Relaxed structures: MgCdZnO3

Films of MgCdZnO3 with (11-20) faces were cut to different thicknesses. Each has the bulk's composition, and bare surfaces. Indices refer to the conventional cell of the ordered crystal (P3m1). The in-plane lattice was held at the bulk's, and all atoms relaxed.

The (11-20) surface of MgCdZnO3 (P3m1), 5.0 Å film, relaxed in PBE (Quantum ESPRESSO):
18
Lattice="8.4108 0 0 0 5.8216 0 0 0 16.3633" pbc="T T F"
O 3.706 0.993 6.314
Cd 2.679 4.996 6.504
O 6.413 2.81 6.606
O 0.612 4.683 6.614
Mg 8.295 2.934 6.708
Zn 5.522 1.165 6.77
O 0.608 1.805 8.182
Cd 2.836 1.935 8.182
O 3.719 3.925 8.182
Zn 5.696 3.872 8.182
Mg 8.352 5.734 8.182
O 6.342 5.783 8.182
Zn 5.522 1.165 9.593
Mg 8.295 2.934 9.656
O 0.612 4.683 9.749
O 6.413 2.81 9.757
Cd 2.679 4.996 9.859
O 3.706 0.993 10.049

The (11-20) surface of MgCdZnO3 (P3m1), 6.7 Å film, relaxed in PBE (Quantum ESPRESSO):
24
Lattice="8.4108 0 0 0 5.8216 0 0 0 18.0449" pbc="T T F"
O 3.737 1.004 6.257
Cd 2.685 5.028 6.475
O 6.381 2.809 6.642
O 0.631 4.672 6.65
Mg 8.258 2.954 6.768
Zn 5.521 1.14 6.869
Cd 2.796 1.952 8.054
O 3.693 3.946 8.147
Zn 5.665 3.899 8.113
O 0.572 1.822 8.192
Mg 8.368 5.74 8.162
O 6.363 5.784 8.201
O 6.363 2.874 9.844
O 3.693 1.036 9.898
Zn 5.665 0.988 9.932
Mg 8.368 2.829 9.883
O 0.572 4.733 9.853
Cd 2.796 4.863 9.991
Zn 5.521 4.051 11.176
Mg 8.258 0.043 11.277
O 0.631 1.761 11.395
O 6.381 5.72 11.403
Cd 2.685 2.117 11.57
O 3.737 3.915 11.788

The (11-20) surface of MgCdZnO3 (P3m1), 8.4 Å film, relaxed in PBE (Quantum ESPRESSO):
30
Lattice="8.4108 0 0 0 5.8216 0 0 0 19.7265" pbc="T T F"
O 3.741 1.002 6.214
Cd 2.67 5.039 6.425
O 6.389 2.808 6.67
O 0.619 4.698 6.667
Zn 5.515 1.145 6.848
Mg 8.261 2.971 6.786
Cd 2.809 1.94 8.028
O 3.697 3.937 8.068
O 0.584 1.838 8.211
Zn 5.671 3.88 8.182
O 6.345 5.793 8.215
Mg 8.352 5.76 8.195
O 3.688 1.019 9.863
Zn 5.675 0.986 9.863
Mg 8.368 2.84 9.863
O 6.358 2.893 9.863
O 0.521 4.774 9.863
Cd 2.761 4.83 9.863
O 0.584 1.838 11.515
Zn 5.671 3.88 11.545
O 6.345 5.793 11.512
Mg 8.352 5.76 11.531
Cd 2.809 1.94 11.699
O 3.697 3.937 11.658
Zn 5.515 1.145 12.879
Mg 8.261 2.971 12.941
O 6.389 2.808 13.056
O 0.619 4.698 13.06
Cd 2.67 5.039 13.302
O 3.741 1.002 13.513

The (11-20) surface of MgCdZnO3 (P3m1), 10.1 Å film, relaxed in PBE (Quantum ESPRESSO):
36
Lattice="8.4108 0 0 0 5.8216 0 0 0 21.4082" pbc="T T F"
O 3.759 1.001 6.18
Cd 2.667 5.052 6.404
O 6.388 2.804 6.682
O 0.621 4.708 6.683
Mg 8.257 2.983 6.805
Zn 5.518 1.136 6.865
Cd 2.797 1.95 7.97
O 3.695 3.938 8.038
O 0.58 1.851 8.23
Zn 5.665 3.889 8.17
O 6.349 5.793 8.232
Mg 8.354 5.771 8.211
O 3.692 1.009 9.784
Cd 2.769 4.822 9.84
Zn 5.673 0.978 9.915
O 6.343 2.899 9.877
Mg 8.35 2.852 9.895
O 0.53 4.778 9.88
O 0.53 1.867 11.528
Zn 5.673 3.889 11.493
O 6.343 5.81 11.532
Mg 8.35 5.763 11.513
Cd 2.769 1.912 11.568
O 3.692 3.919 11.624
Zn 5.665 0.978 13.238
O 6.349 2.883 13.176
Mg 8.354 2.86 13.197
O 0.58 4.762 13.178
O 3.695 1.027 13.37
Cd 2.797 4.861 13.438
Zn 5.518 4.047 14.544
Mg 8.257 0.072 14.603
O 0.621 1.798 14.725
O 6.388 5.715 14.726
Cd 2.667 2.141 15.004
O 3.759 3.911 15.228
